Computed properties of Pt4SiGe5 (Imm2)

Pt4SiGe5 was modelled from Sn4SiGe5 (Imm2; itself made from Ge by substitution) by replacing Sn by Pt.

Method
The geometry is from r2SCAN (our DFT code, 500 eV cutoff) under symmetry constraints. Values from PBE (our DFT code) follow a separate relaxation.

Computing times, on virtual CPUs of a shared Intel Xeon (Granite Rapids) server
Method | k-points | Work | Runs | Total CPU time
r2SCAN (VASP) | 7×7×7 | 5 cells of 10 atoms, fixed geometry | 15 | 2.4 h
LAK (VASP) | 7×7×7 | 5 cells of 10 atoms, fixed geometry | 14 | 82 min
This crystal was computed as one of a series. A total includes any relaxation, mostly from another method's geometry, and further runs for band edges, spin states, other properties or references, whose cells and meshes can differ.

A machine-learned potential finds that this structure, once disturbed, distorts and gains at least 184 meV per atom. The density of states is a broadened average over interpolated bands, and can be 20% or more from the value at the Fermi level itself.

Structure
data_Pt4SiGe5
_symmetry_space_group_name_H-M 'Imm2'
_symmetry_Int_Tables_number 44
_cell_length_a 3.763
_cell_length_b 4.167
_cell_length_c 27.744
_cell_angle_alpha 90
_cell_angle_beta 90
_cell_angle_gamma 90
loop_
_atom_site_label
_atom_site_fract_x
_atom_site_fract_y
_atom_site_fract_z
Si1 0.5 0 0.3459
Ge1 0 0.5 0.4479
Ge2 0 0 0.3978
Ge3 0 0.5 0.2539
Ge4 0 0 0.2027
Ge5 0 0.5 0.0451
Pt1 0 0 0.0026
Pt2 0 0 0.8076
Pt3 0.5 0 0.1499
Pt4 0 0 0.5968

Properties
Property | Method and value
Formation energy (eV/atom) | r2SCAN gives 0.000, PBE gives −0.009
Volume per atom (Å³) | r2SCAN gives 21.75, PBE gives 22.52
Density of states at E_F (states/eV per atom) | r2SCAN gives 0.43, PBE gives 0.49

It has no band gap in r2SCAN, and the states at the Fermi level are mainly Ge p and Pt d. The machine-learned potential PET-OMAD-S has no result, as it relaxes the crystal to another structure.